Relaxed structures: Sr2Mg2SiGe

One point defect at a time was put into Sr2Mg2SiGe: Si vacancy; N interstitial. The perfect cell has 24 atoms. Its lattice was held, and the atoms relaxed.

Sr2Mg2SiGe (P4mm), relaxed in r2SCAN+D3(BJ)-ATM:
{"group": "P4mm", "cell": {"a": 4.521, "c": 7.509}, "sites": [["Ge", "1b", 0.5, 0.5, 0.4405], ["Mg", "2c", 0, 0.5, 0.6612], ["Si", "1a", 0, 0, 0.8775], ["Sr", "1a", 0, 0, 0.3191], ["Sr", "1b", 0.5, 0.5, 0.0013]]}

A neutral Si vacancy in Sr2Mg2SiGe (P4mm), 24-atom cell, relaxed in r2SCAN:
{"group": "I4mm", "cell": {"a": 9.088, "c": 15.102}, "sites": [["Ge", "8c", 0.2497, 0.2497, 0.5289], ["Mg", "8d", 0, 0.2499, 0.42], ["Mg", "8d", 0, 0.2514, 0.9201], ["Si", "2a", 0, 0, 0.8122], ["Si", "4b", 0, 0.5, 0.3111], ["Sr", "2a", 0, 0, 0.0884], ["Sr", "2a", 0, 0, 0.5886], ["Sr", "4b", 0, 0.5, 0.0926], ["Sr", "8c", 0.243, 0.243, 0.749]]}

A neutral Si vacancy in Sr2Mg2SiGe (P4mm), 24-atom cell, relaxed in PBEsol:
{"group": "I4mm", "cell": {"a": 9.001, "c": 15.022}, "sites": [["Ge", "8c", 0.2497, 0.2497, 0.5305], ["Mg", "8d", 0, 0.2498, 0.4197], ["Mg", "8d", 0, 0.2511, 0.9201], ["Si", "2a", 0, 0, 0.8103], ["Si", "4b", 0, 0.5, 0.3096], ["Sr", "2a", 0, 0, 0.0893], ["Sr", "2a", 0, 0, 0.5889], ["Sr", "4b", 0, 0.5, 0.0926], ["Sr", "8c", 0.2422, 0.2422, 0.7486]]}

A neutral Si vacancy in Sr2Mg2SiGe (P4mm), 24-atom cell, relaxed in r2SCAN+D3(BJ)-ATM:
{"group": "I4mm", "cell": {"a": 9.042, "c": 15.018}, "sites": [["Ge", "8c", 0.2497, 0.2497, 0.5291], ["Mg", "8d", 0, 0.2496, 0.4197], ["Mg", "8d", 0, 0.2512, 0.9202], ["Si", "2a", 0, 0, 0.8119], ["Si", "4b", 0, 0.5, 0.3109], ["Sr", "2a", 0, 0, 0.0896], ["Sr", "2a", 0, 0, 0.5892], ["Sr", "4b", 0, 0.5, 0.0927], ["Sr", "8c", 0.243, 0.243, 0.7487]]}

A neutral N interstitial in Sr2Mg2SiGe (P4mm), 24-atom cell, relaxed in r2SCAN:
{"group": "I4mm", "cell": {"a": 9.088, "c": 15.102}, "sites": [["Ge", "8c", 0.2484, 0.2484, 0.5266], ["Mg", "8d", 0, 0.2499, 0.4082], ["Mg", "8d", 0, 0.2578, 0.9248], ["N", "2a", 0, 0, 0.7197], ["Si", "2a", 0, 0, 0.3064], ["Si", "2a", 0, 0, 0.8347], ["Si", "4b", 0, 0.5, 0.3069], ["Sr", "2a", 0, 0, 0.0963], ["Sr", "2a", 0, 0, 0.5668], ["Sr", "4b", 0, 0.5, 0.0891], ["Sr", "8c", 0.222, 0.222, 0.7429]]}

A neutral N interstitial in Sr2Mg2SiGe (P4mm), 24-atom cell, relaxed in PBEsol:
{"group": "I4mm", "cell": {"a": 9.001, "c": 15.022}, "sites": [["Ge", "8c", 0.2479, 0.2479, 0.5282], ["Mg", "8d", 0, 0.2498, 0.4082], ["Mg", "8d", 0, 0.2588, 0.9246], ["N", "2a", 0, 0, 0.7192], ["Si", "2a", 0, 0, 0.304], ["Si", "2a", 0, 0, 0.835], ["Si", "4b", 0, 0.5, 0.305], ["Sr", "2a", 0, 0, 0.0954], ["Sr", "2a", 0, 0, 0.5669], ["Sr", "4b", 0, 0.5, 0.0897], ["Sr", "8c", 0.2215, 0.2215, 0.743]]}

A neutral N interstitial in Sr2Mg2SiGe (P4mm), 24-atom cell, relaxed in r2SCAN+D3(BJ)-ATM:
{"group": "I4mm", "cell": {"a": 9.042, "c": 15.018}, "sites": [["Ge", "8c", 0.2484, 0.2484, 0.5268], ["Mg", "8d", 0, 0.2499, 0.4082], ["Mg", "8d", 0, 0.2583, 0.9248], ["N", "2a", 0, 0, 0.7196], ["Si", "2a", 0, 0, 0.3059], ["Si", "2a", 0, 0, 0.8351], ["Si", "4b", 0, 0.5, 0.3067], ["Sr", "2a", 0, 0, 0.0959], ["Sr", "2a", 0, 0, 0.5665], ["Sr", "4b", 0, 0.5, 0.0895], ["Sr", "8c", 0.2224, 0.2224, 0.7429]]}
